Relaxed structures: Ba6Pd2Zn

The outermost plane of Ba on both faces of a (11-20) film of Ba6Pd2Zn was replaced by Ca, Sr or La. The film has 18 atoms in its cell. They relaxed, at the in-plane lattice that an earlier step gave it.

A (11-20) film of Ba6Pd2Zn, about 8 Å thick (on the ordered crystal's own axes), relaxed in PBEsol:
18
Lattice="13.6144 0 0 0 7.4667 0 0 0 19.6374" pbc="T T F"
Ba 4.581 5.593 6.672
Ba 9.034 5.593 6.672
Ba 0 4.703 7.743
Pd 2.363 6.672 8.237
Pd 11.252 6.672 8.237
Zn 6.807 3.82 8.62
Ba 3.836 1.969 8.754
Ba 9.778 1.969 8.754
Ba 0 0.735 9.537
Ba 6.807 6.731 10.1
Ba 2.971 5.498 10.884
Ba 10.643 5.498 10.884
Zn 0 3.647 11.018
Pd 4.444 0.795 11.4
Pd 9.17 0.795 11.4
Ba 6.807 2.764 11.895
Ba 2.226 1.874 12.965
Ba 11.388 1.874 12.965

A (11-20) film of Ba6Pd2Zn, about 8 Å thick (on the ordered crystal's own axes), relaxed in r2SCAN:
18
Lattice="13.6144 0 0 0 7.4667 0 0 0 19.6374" pbc="T T F"
Ba 4.577 5.611 6.498
Ba 9.038 5.611 6.498
Ba 0 4.697 7.649
Pd 2.41 6.654 8.209
Pd 11.205 6.654 8.209
Zn 6.807 3.856 8.582
Ba 3.854 2.007 8.708
Ba 9.761 2.007 8.708
Ba 0 0.713 9.587
Ba 6.807 6.754 10.05
Ba 2.954 5.46 10.929
Ba 10.661 5.46 10.929
Zn 0 3.61 11.056
Pd 4.398 0.813 11.429
Pd 9.217 0.813 11.429
Ba 6.807 2.77 11.989
Ba 2.23 1.856 13.139
Ba 11.384 1.856 13.139

A (11-20) film of Ba6Pd2Zn, about 8 Å thick (on the ordered crystal's own axes), with Ca for the outermost Ba, relaxed in PBEsol:
18
Lattice="13.6144 0 0 0 7.4667 0 0 0 19.2929" pbc="T T F"
Ca 4.773 5.564 7.068
Ca 8.842 5.564 7.068
Ba 0 4.814 7.422
Pd 2.392 6.679 7.973
Pd 11.222 6.679 7.973
Ba 4.011 1.865 8.595
Ba 9.604 1.865 8.595
Zn 6.807 3.83 8.657
Ba 0 0.919 8.927
Ba 6.807 6.548 10.366
Zn 0 3.637 10.636
Ba 2.797 5.601 10.698
Ba 10.818 5.601 10.698
Pd 4.415 0.788 11.32
Pd 9.2 0.788 11.32
Ba 6.807 2.653 11.87
Ca 2.034 1.903 12.225
Ca 11.58 1.903 12.225

A (11-20) film of Ba6Pd2Zn, about 8 Å thick (on the ordered crystal's own axes), with Ca for the outermost Ba, relaxed in r2SCAN:
18
Lattice="13.6144 0 0 0 7.4667 0 0 0 19.2929" pbc="T T F"
Ca 4.8 5.558 6.944
Ca 8.814 5.558 6.944
Ba 0 4.78 7.29
Pd 2.418 6.662 7.892
Pd 11.196 6.662 7.892
Ba 4.026 1.886 8.601
Ba 9.589 1.886 8.601
Zn 6.807 3.872 8.659
Ba 0 0.889 8.919
Ba 6.807 6.577 10.374
Zn 0 3.594 10.634
Ba 2.781 5.581 10.692
Ba 10.833 5.581 10.692
Pd 4.389 0.804 11.401
Pd 9.225 0.804 11.401
Ba 6.807 2.686 12.002
Ca 2.007 1.909 12.348
Ca 11.607 1.909 12.348

A (11-20) film of Ba6Pd2Zn, about 8 Å thick (on the ordered crystal's own axes), with Sr for the outermost Ba, relaxed in PBEsol:
18
Lattice="13.6144 0 0 0 7.4667 0 0 0 19.2929" pbc="T T F"
Sr 4.668 5.552 6.728
Sr 8.947 5.552 6.728
Ba 0 4.804 7.481
Pd 2.332 6.72 8.017
Pd 11.283 6.72 8.017
Zn 6.807 3.771 8.521
Ba 3.933 1.899 8.612
Ba 9.682 1.899 8.612
Ba 0 0.886 9.166
Ba 6.807 6.581 10.127
Ba 2.874 5.568 10.681
Ba 10.74 5.568 10.681
Zn 0 3.696 10.772
Pd 4.476 0.747 11.276
Pd 9.139 0.747 11.276
Ba 6.807 2.663 11.812
Sr 2.14 1.915 12.565
Sr 11.475 1.915 12.565

A (11-20) film of Ba6Pd2Zn, about 8 Å thick (on the ordered crystal's own axes), with Sr for the outermost Ba, relaxed in r2SCAN:
18
Lattice="13.6144 0 0 0 7.4667 0 0 0 19.2929" pbc="T T F"
Sr 4.677 5.557 6.567
Sr 8.938 5.557 6.567
Ba 0 4.776 7.366
Pd 2.366 6.702 7.97
Pd 11.248 6.702 7.97
Zn 6.807 3.814 8.491
Ba 3.938 1.934 8.591
Ba 9.676 1.934 8.591
Ba 0 0.836 9.227
Ba 6.807 6.631 10.066
Ba 2.869 5.533 10.702
Ba 10.746 5.533 10.702
Zn 0 3.653 10.802
Pd 4.441 0.765 11.323
Pd 9.173 0.765 11.323
Ba 6.807 2.691 11.927
Sr 2.131 1.91 12.726
Sr 11.484 1.91 12.726

A (11-20) film of Ba6Pd2Zn, about 8 Å thick (on the ordered crystal's own axes), with La for the outermost Ba, relaxed in PBEsol:
18
Lattice="13.6144 0 0 0 7.4667 0 0 0 19.2929" pbc="T T F"
La 4.824 5.972 7.325
La 8.79 5.972 7.325
Ba 0 4.71 7.596
Ba 3.882 2.359 8.214
Ba 9.733 2.359 8.214
Pd 2.758 6.799 8.586
Pd 10.856 6.799 8.586
Zn 6.807 4.155 8.708
Ba 0 0.558 9.035
Ba 6.807 6.909 10.258
Zn 0 3.312 10.585
Pd 4.049 0.668 10.707
Pd 9.566 0.668 10.707
Ba 2.925 5.108 11.079
Ba 10.689 5.108 11.079
Ba 6.807 2.756 11.696
La 1.983 1.495 11.968
La 11.631 1.495 11.968

A (11-20) film of Ba6Pd2Zn, about 8 Å thick (on the ordered crystal's own axes), with La for the outermost Ba, relaxed in r2SCAN:
18
Lattice="13.6144 0 0 0 7.4667 0 0 0 19.2929" pbc="T T F"
La 4.854 5.929 7.132
La 8.761 5.929 7.132
Ba 0 4.66 7.467
Ba 3.89 2.364 8.194
Ba 9.725 2.364 8.194
Pd 2.862 6.751 8.523
Pd 10.752 6.751 8.523
Zn 6.807 4.184 8.725
Ba 0 0.441 9.158
Ba 6.807 7.026 10.135
Zn 0 3.283 10.567
Pd 3.945 0.715 10.77
Pd 9.669 0.715 10.77
Ba 2.918 5.103 11.099
Ba 10.697 5.103 11.099
Ba 6.807 2.807 11.826
La 1.953 1.538 12.161
La 11.661 1.538 12.161
